LaAs3O8 (Cm)

LaAs3O8 was modelled from LaBi3O8 (Cm; itself made from LaTaO4 by substitution) by replacing Bi by As.

Method
The geometry is from PBEsol (VASP, 520 eV cutoff) under symmetry constraints. Single-point runs followed with the hybrid HSE06@PBE (GPAW) and TPSS (VASP). Values from the machine-learned potential MACE-MPA-0 follow a separate relaxation.

Computing times, on virtual CPUs of a shared AMD EPYC server
Method | k-points | One run
PBEsol (VASP) | 6×6×4 | not given
TPSS (VASP) | 6×6×4 | not given
HSE06@PBE (GPAW) | 3×3×2 | 3.8 min on 2 CPUs
MACE-MPA-0 | n/a | under 1 s on 1 CPU
One run is the wall time to compute the 12-atom cell from scratch, at fixed geometry with those k-points, plus any analysis of its bands, orbitals and charges, which differs between methods.

A machine-learned potential finds that this structure, once disturbed, distorts and gains at least 177 meV per atom.

Structure
data_LaAs3O8
_symmetry_space_group_name_H-M 'Cm'
_symmetry_Int_Tables_number 8
_cell_length_a 13.499
_cell_length_b 3.833
_cell_length_c 5.835
_cell_angle_alpha 90
_cell_angle_beta 91.8
_cell_angle_gamma 90
loop_
_atom_site_label
_atom_site_fract_x
_atom_site_fract_y
_atom_site_fract_z
O1 0.1038 0 0.7032
O2 0.8967 0 0.3152
O3 0.5263 0 0.1319
O4 0.4766 0 0.5767
O5 0.3086 0 0.4561
O6 0.6828 0 0.8928
O7 0.327 0 0.0139
O8 0.6876 0 0.434
La1 0.1576 0 0.1257
As1 0.8241 0 0.585
As2 0.4094 0 0.2407
As3 0.5996 0 0.6581

Properties
Band gap (eV): PBEsol gives 1.94, HSE06@PBE gives 3.68, TPSS gives 2.14
Formation energy (eV/atom): PBEsol gives −1.647, MACE-MPA-0 gives −1.715
Volume per atom (Å³): PBEsol gives 12.57, MACE-MPA-0 gives 13.68
Harmonic-mean electron mass (m_e): PBEsol gives 1.349, TPSS gives 1.336

In PBEsol the gap is indirect; the valence edge is mainly O p; the conduction edge is mainly O p and As s.

Stability
At 0 K, MACE-MPA-0 finds it unstable, with imaginary vibration at the zone centre (down to 163i cm⁻¹).